Relaxed structures: TaCuZn2

Films of TaCuZn2 with (110) faces were cut to different thicknesses. Each has the bulk's composition, and bare surfaces. The in-plane lattice was held at the bulk's, and all atoms relaxed.

TaCuZn2 (P4/mmm), relaxed in PBEsol (VASP):
{"group": "P4/mmm", "cell": {"a": 2.792, "c": 7.153}, "sites": [["Cu", "1b", 0, 0, 0.5], ["Ta", "1a", 0, 0, 0], ["Zn", "2h", 0.5, 0.5, 0.2783]]}

The (110) surface of TaCuZn2 (P4/mmm), 3.9 Å film, relaxed in r2SCAN (VASP):
8
Lattice="7.1646 0 0 0 3.9764 0 0 0 14.9743" pbc="T T F"
Cu 3.582 1.988 6.343
Zn 2.044 0 6.54
Zn 5.12 0 6.54
Ta 0 1.988 6.602
Ta 0 0 8.373
Zn 2.044 1.988 8.434
Zn 5.12 1.988 8.434
Cu 3.582 0 8.631

The (110) surface of TaCuZn2 (P4/mmm), 3.9 Å film, relaxed in PBEsol (VASP):
8
Lattice="7.1534 0 0 0 3.9484 0 0 0 14.9743" pbc="T T F"
Cu 3.577 1.974 6.382
Zn 2.026 0 6.538
Zn 5.127 0 6.538
Ta 0 1.974 6.601
Ta 0 0 8.373
Zn 2.026 1.974 8.436
Zn 5.127 1.974 8.436
Cu 3.577 0 8.592

The (110) surface of TaCuZn2 (P4/mmm), 5.9 Å film, relaxed in r2SCAN (VASP):
12
Lattice="7.1646 0 0 0 3.9764 0 0 0 16.9486" pbc="T T F"
Zn 2.009 0 6.474
Zn 5.156 0 6.474
Cu 3.582 1.988 6.541
Ta 0 1.988 6.626
Ta 0 0 8.474
Cu 3.582 0 8.474
Zn 2.035 1.988 8.474
Zn 5.13 1.988 8.474
Ta 0 1.988 10.323
Cu 3.582 1.988 10.408
Zn 2.009 0 10.475
Zn 5.156 0 10.475

The (110) surface of TaCuZn2 (P4/mmm), 5.9 Å film, relaxed in PBEsol (VASP):
12
Lattice="7.1534 0 0 0 3.9484 0 0 0 16.9486" pbc="T T F"
Zn 1.999 0 6.478
Zn 5.154 0 6.478
Ta 0 1.974 6.625
Cu 3.577 1.974 6.569
Ta 0 0 8.474
Cu 3.577 0 8.474
Zn 2.015 1.974 8.474
Zn 5.139 1.974 8.474
Ta 0 1.974 10.323
Cu 3.577 1.974 10.379
Zn 1.999 0 10.47
Zn 5.154 0 10.47

The (110) surface of TaCuZn2 (P4/mmm), 7.9 Å film, relaxed in r2SCAN (VASP):
16
Lattice="7.1646 0 0 0 3.9764 0 0 0 18.9228" pbc="T T F"
Zn 1.996 0 6.492
Zn 5.169 0 6.492
Cu 3.582 1.988 6.544
Ta 0 1.988 6.568
Ta 0 0 8.433
Cu 3.582 0 8.512
Zn 1.994 1.988 8.472
Zn 5.17 1.988 8.472
Cu 3.582 1.988 10.411
Zn 1.994 0 10.451
Zn 5.17 0 10.451
Ta 0 1.988 10.49
Ta 0 0 12.355
Cu 3.582 0 12.379
Zn 1.996 1.988 12.431
Zn 5.169 1.988 12.431

The (110) surface of TaCuZn2 (P4/mmm), 7.9 Å film, relaxed in PBEsol (VASP):
16
Lattice="7.1534 0 0 0 3.9484 0 0 0 18.9228" pbc="T T F"
Zn 1.985 0 6.498
Zn 5.168 0 6.498
Ta 0 1.974 6.573
Cu 3.577 1.974 6.574
Ta 0 0 8.432
Cu 3.577 0 8.511
Zn 1.981 1.974 8.479
Zn 5.173 1.974 8.479
Zn 1.981 0 10.443
Zn 5.173 0 10.443
Cu 3.577 1.974 10.411
Ta 0 1.974 10.49
Ta 0 0 12.35
Cu 3.577 0 12.349
Zn 1.985 1.974 12.425
Zn 5.168 1.974 12.425
